Relaxed structures: YSc4N5

One point defect at a time was put into YSc4N5: N vacancy (next to 5 Sc and 1 Y); Sc vacancy (site 1 of 2). The perfect cell has 30 atoms. Its lattice was held, and the atoms relaxed.

A neutral N vacancy (next to 5 Sc and 1 Y) in YSc4N5 (C2/m), 30-atom cell, relaxed in r2SCAN (VASP):
29
Lattice="-5.3857 4.8686 0.0021 5.3857 4.8686 -0.0021 3.9196 0 -6.9364" pbc="T T T"
Y 3.925 8.114 -6.891
N 2.392 3.246 -6.154
N 7.755 4.868 -6.218
N 2.369 6.492 -6.216
Sc 6.377 3.246 -5.512
Sc 0.994 4.865 -5.519
Sc 6.379 6.495 -5.521
N -0.48 3.246 -4.817
N 4.906 4.86 -4.776
N -0.48 6.5 -4.774
Sc 3.394 3.246 -4.199
Sc -1.939 4.881 -4.117
Sc 3.447 6.479 -4.119
N 1.962 1.623 -3.464
N 1.962 4.868 -3.464
N 1.947 8.114 -3.455
Sc 5.942 4.935 -2.85
Sc 0.508 3.246 -2.798
Sc 0.556 6.425 -2.848
N -0.992 4.876 -2.139
N 4.393 6.484 -2.141
Sc -2.474 3.246 -1.444
Sc 2.878 4.931 -1.37
Sc -2.508 6.429 -1.368
N 1.558 3.246 -0.755
N -3.845 4.866 -0.743
N 1.541 6.494 -0.745
Y -0.013 1.619 -0.007
Y -0.013 4.872 -0.007

A neutral N vacancy (next to 5 Sc and 1 Y) in YSc4N5 (C2/m), 30-atom cell, relaxed in PBEsol (Quantum ESPRESSO):
29
Lattice="-5.3339 4.8231 0.0016 5.3339 4.8231 -0.0016 3.8813 0 -6.8702" pbc="T T T"
Y 3.884 8.038 -6.827
N 7.675 4.823 -6.159
N 2.341 6.431 -6.157
N 2.366 3.215 -6.089
Sc 6.31 3.215 -5.458
Sc 0.979 4.819 -5.466
Sc 6.313 6.435 -5.467
N -0.478 3.215 -4.774
N 4.858 4.814 -4.725
N -0.476 6.44 -4.724
Sc 3.358 3.215 -4.163
Sc -1.923 4.835 -4.082
Sc 3.411 6.419 -4.084
N 1.942 1.606 -3.431
N 1.942 4.824 -3.431
N 1.929 8.038 -3.423
Sc 0.506 3.215 -2.767
Sc 5.889 4.892 -2.822
Sc 0.555 6.361 -2.82
N -0.983 4.833 -2.122
N 4.351 6.421 -2.123
Sc -2.446 3.215 -1.434
Sc 2.853 4.889 -1.355
Sc -2.481 6.365 -1.354
N 1.548 3.215 -0.751
N -3.803 4.822 -0.739
N 1.531 6.432 -0.74
Y -0.012 1.605 -0.006
Y -0.012 4.826 -0.006

A neutral Sc vacancy (site 1 of 2) in YSc4N5 (C2/m), 30-atom cell, spin-polarized, relaxed in r2SCAN (VASP):
29
Lattice="-5.3857 4.8686 0.0021 5.3857 4.8686 -0.0021 3.9196 0 -6.9364" pbc="T T T"
N 2.363 3.241 -6.23
N 2.363 6.496 -6.23
N 7.79 4.869 -5.985
Sc 0.981 4.869 -5.564
Sc 6.365 3.231 -5.519
Sc 6.365 6.507 -5.519
N -0.472 3.247 -4.816
N 4.915 4.869 -4.786
N -0.472 6.49 -4.816
Sc 3.431 3.269 -4.077
Sc -1.95 4.869 -4.092
Sc 3.431 6.468 -4.077
N 1.914 4.869 -3.628
N 1.984 1.648 -3.451
N 1.984 8.09 -3.451
Sc 0.544 3.276 -2.808
Sc 5.846 4.869 -2.794
Sc 0.544 6.461 -2.808
N 4.503 3.126 -2.21
N 4.503 6.611 -2.21
N -0.962 4.869 -2.131
Sc -2.456 3.218 -1.419
Sc -2.456 6.519 -1.419
N -3.867 4.869 -0.765
N 1.464 3.122 -0.676
N 1.464 6.615 -0.676
Y -0.095 1.581 -0.022
Y 0.062 4.869 -0.019
Y -0.095 8.157 -0.022
